Relaxed structures: TiMnPd14

One point defect at a time was put into TiMnPd14: Pd vacancy (site 2 of 5); H interstitial; C interstitial. The perfect cell has 32 atoms. Its lattice was held, and the atoms relaxed.

TiMnPd14 (P4/mmm), spin-polarized, relaxed in r2SCAN:
{"group": "P4/mmm", "cell": {"a": 5.523, "c": 7.801}, "sites": [["Mn", "1c", 0.5, 0.5, 0], ["Pd", "1b", 0, 0, 0.5], ["Pd", "1d", 0.5, 0.5, 0.5], ["Pd", "2e", 0, 0.5, 0.5], ["Pd", "2f", 0, 0.5, 0], ["Pd", "8r", 0.2481, 0.2481, 0.2438], ["Ti", "1a", 0, 0, 0]]}

TiMnPd14 (P4/mmm), spin-polarized, relaxed in PBEsol:
{"group": "P4/mmm", "cell": {"a": 5.468, "c": 7.745}, "sites": [["Mn", "1c", 0.5, 0.5, 0], ["Pd", "1b", 0, 0, 0.5], ["Pd", "1d", 0.5, 0.5, 0.5], ["Pd", "2e", 0, 0.5, 0.5], ["Pd", "2f", 0, 0.5, 0], ["Pd", "8r", 0.249, 0.249, 0.244], ["Ti", "1a", 0, 0, 0]]}

A neutral Pd vacancy (site 2 of 5) in TiMnPd14 (P4/mmm), 32-atom cell, spin-polarized, relaxed in r2SCAN:
{"group": "I4/mmm", "cell": {"a": 7.811, "c": 15.602}, "sites": [["Mn", "4e", 0, 0, 0.2505], ["Pd", "2a", 0, 0, 0], ["Pd", "4c", 0, 0.5, 0], ["Pd", "8f", 0.25, 0.25, 0.25], ["Pd", "8h", 0.2492, 0.2492, 0.5], ["Pd", "16n", 0, 0.2499, 0.3736], ["Pd", "16n", 0, 0.2527, 0.1281], ["Ti", "4d", 0, 0.5, 0.25]]}

A neutral Pd vacancy (site 2 of 5) in TiMnPd14 (P4/mmm), 32-atom cell, spin-polarized, relaxed in PBEsol:
{"group": "I4/mmm", "cell": {"a": 7.733, "c": 15.489}, "sites": [["Mn", "4e", 0, 0, 0.2506], ["Pd", "2a", 0, 0, 0], ["Pd", "4c", 0, 0.5, 0], ["Pd", "8f", 0.25, 0.25, 0.25], ["Pd", "8h", 0.2486, 0.2486, 0.5], ["Pd", "16n", 0, 0.249, 0.3736], ["Pd", "16n", 0, 0.2517, 0.1279], ["Ti", "4d", 0, 0.5, 0.25]]}

A neutral H interstitial in TiMnPd14 (P4/mmm), 32-atom cell, spin-polarized, relaxed in r2SCAN:
{"group": "I4mm", "cell": {"a": 7.811, "c": 15.602}, "sites": [["H", "2a", 0, 0, 0.1392], ["Mn", "2a", 0, 0, 0.4992], ["Mn", "2a", 0, 0, 0.9969], ["Pd", "2a", 0, 0, 0.2525], ["Pd", "2a", 0, 0, 0.7493], ["Pd", "4b", 0, 0.5, 0.2496], ["Pd", "8c", 0.2484, 0.2484, 0.7501], ["Pd", "8c", 0.2494, 0.2494, 0.4993], ["Pd", "8d", 0, 0.2516, 0.6211], ["Pd", "8d", 0, 0.2519, 0.8778], ["Pd", "8d", 0, 0.2528, 0.3777], ["Pd", "8d", 0, 0.2539, 0.1218], ["Ti", "4b", 0, 0.5, 0.4988]]}

A neutral H interstitial in TiMnPd14 (P4/mmm), 32-atom cell, spin-polarized, relaxed in PBEsol:
{"group": "I4mm", "cell": {"a": 7.733, "c": 15.489}, "sites": [["H", "2a", 0, 0, 0.1352], ["Mn", "2a", 0, 0, 0.4994], ["Mn", "2a", 0, 0, 0.9969], ["Pd", "2a", 0, 0, 0.2523], ["Pd", "2a", 0, 0, 0.7495], ["Pd", "4b", 0, 0.5, 0.2499], ["Pd", "8c", 0.2487, 0.2487, 0.7502], ["Pd", "8c", 0.2495, 0.2495, 0.4995], ["Pd", "8d", 0, 0.2504, 0.6214], ["Pd", "8d", 0, 0.2509, 0.8777], ["Pd", "8d", 0, 0.2517, 0.3778], ["Pd", "8d", 0, 0.2536, 0.122], ["Ti", "4b", 0, 0.5, 0.4989]]}

A neutral C interstitial in TiMnPd14 (P4/mmm), 32-atom cell, spin-polarized, relaxed in r2SCAN:
{"group": "Imm2", "cell": {"a": 7.811, "b": 15.602, "c": 7.811}, "sites": [["C", "2a", 0, 0, 0.2565], ["Mn", "4d", 0, 0.2505, 0.5099], ["Pd", "2a", 0, 0, 0.516], ["Pd", "2a", 0, 0, 0.9996], ["Pd", "2b", 0, 0.5, 0.0097], ["Pd", "2b", 0, 0.5, 0.5055], ["Pd", "4c", 0.2433, 0.5, 0.7576], ["Pd", "4c", 0.2481, 0.5, 0.2577], ["Pd", "4d", 0, 0.1295, 0.7576], ["Pd", "4d", 0, 0.1306, 0.2593], ["Pd", "4d", 0, 0.3713, 0.2581], ["Pd", "4d", 0, 0.3714, 0.7573], ["Pd", "8e", 0.2435, 0.3705, 0.0103], ["Pd", "8e", 0.2495, 0.1296, 0.0049], ["Pd", "8e", 0.2496, 0.2496, 0.2577], ["Ti", "4d", 0, 0.2515, 0.003]]}

A neutral C interstitial in TiMnPd14 (P4/mmm), 32-atom cell, spin-polarized, relaxed in PBEsol:
{"group": "Imm2", "cell": {"a": 7.733, "b": 15.489, "c": 7.733}, "sites": [["C", "2a", 0, 0, 0.2566], ["Mn", "4d", 0, 0.2504, 0.5098], ["Pd", "2a", 0, 0, 0.5161], ["Pd", "2a", 0, 0, 0.999], ["Pd", "2b", 0, 0.5, 0.0102], ["Pd", "2b", 0, 0.5, 0.505], ["Pd", "4c", 0.2425, 0.5, 0.7575], ["Pd", "4c", 0.2479, 0.5, 0.2576], ["Pd", "4d", 0, 0.1295, 0.7571], ["Pd", "4d", 0, 0.1308, 0.2596], ["Pd", "4d", 0, 0.3714, 0.2582], ["Pd", "4d", 0, 0.3714, 0.7571], ["Pd", "8e", 0.2451, 0.3706, 0.0101], ["Pd", "8e", 0.2491, 0.3705, 0.5052], ["Pd", "8e", 0.2499, 0.2497, 0.2576], ["Ti", "4d", 0, 0.251, 0.0038]]}
